Computed properties of Ba2Au2GaSn (P21/c)

Ba2Au2GaSn was derived from BaAuSn (P-6m2) by relaxing it anew from a structure of space group Pnma, then making a 2 + 2 superlattice of Sn and Ga (010) planes (on the ordered crystal's own axes).

The geometry is from r2SCAN (our DFT code, 500 eV cutoff) under symmetry constraints. Values from the hybrid HSE06 (our DFT code), PBEsol (our DFT code) and the machine-learned potential PET-MAD-S 1.6 follow a separate relaxation.

Computing times, on virtual CPUs of a shared AMD EPYC server
Method | k-points | One run
r2SCAN (our DFT code) | 4×4×3 | 2.7 min on 2 CPUs
r2SCAN (GPAW) | 4×4×3 | not given
PBEsol (our DFT code) | 4×4×3 | 1.6 min on 2 CPUs
r2SCAN+SOC (our DFT code) | 4×4×3 | 2.6 min on 12 CPUs
HSE06 (our DFT code) | 4×4×3 | 90 s on 16 CPUs
HISS (our DFT code) | 4×4×3 | 1.7 min on 16 CPUs
PET-MAD-S 1.6 | n/a | under 1 s on 1 CPU
One run is the wall time to compute the 24-atom cell from scratch, at fixed geometry with those k-points, plus any analysis of its bands, orbitals and charges, which differs between methods.

HSE06 tends to make a metal's bands too wide and its moments too large, so a GGA is often nearer to measurement. The density of states is a broadened average over interpolated bands, and can be 20% or more from the value at the Fermi level itself.

data_Ba2Au2GaSn
_symmetry_space_group_name_H-M 'P21/c'
_symmetry_Int_Tables_number 14
_cell_length_a 9.958
_cell_length_b 8.057
_cell_length_c 8.219
_cell_angle_alpha 90
_cell_angle_beta 90.32
_cell_angle_gamma 90
loop_
_atom_site_label
_atom_site_fract_x
_atom_site_fract_y
_atom_site_fract_z
Ga1 0.6231 0.0787 0.3377
Sn1 0.1271 0.087 0.3241
Ba1 0.3794 0.1863 0.0106
Ba2 0.8712 0.1898 0.0156
Au1 0.617 0.3988 0.1956
Au2 0.1359 0.414 0.1808

Formation energy (eV/atom): r2SCAN gives −0.683, HSE06 gives −0.630, PBEsol gives −0.657, PET-MAD-S 1.6 gives −0.718
Volume per atom (Å³): r2SCAN gives 27.48, HSE06 gives 27.66, PBEsol gives 26.22, PET-MAD-S 1.6 gives 27.58
Bulk modulus (GPa): PET-MAD-S 1.6 gives 38
Density of states within 0.4 eV of E_F (states/eV per atom): r2SCAN gives 0.59, HSE06 gives 0.50, PBEsol gives 0.60

It has no band gap in r2SCAN. It has none in HSE06 or HISS either.

At 0 K, PET-MAD-S 1.6 finds no imaginary vibration at the zone centre.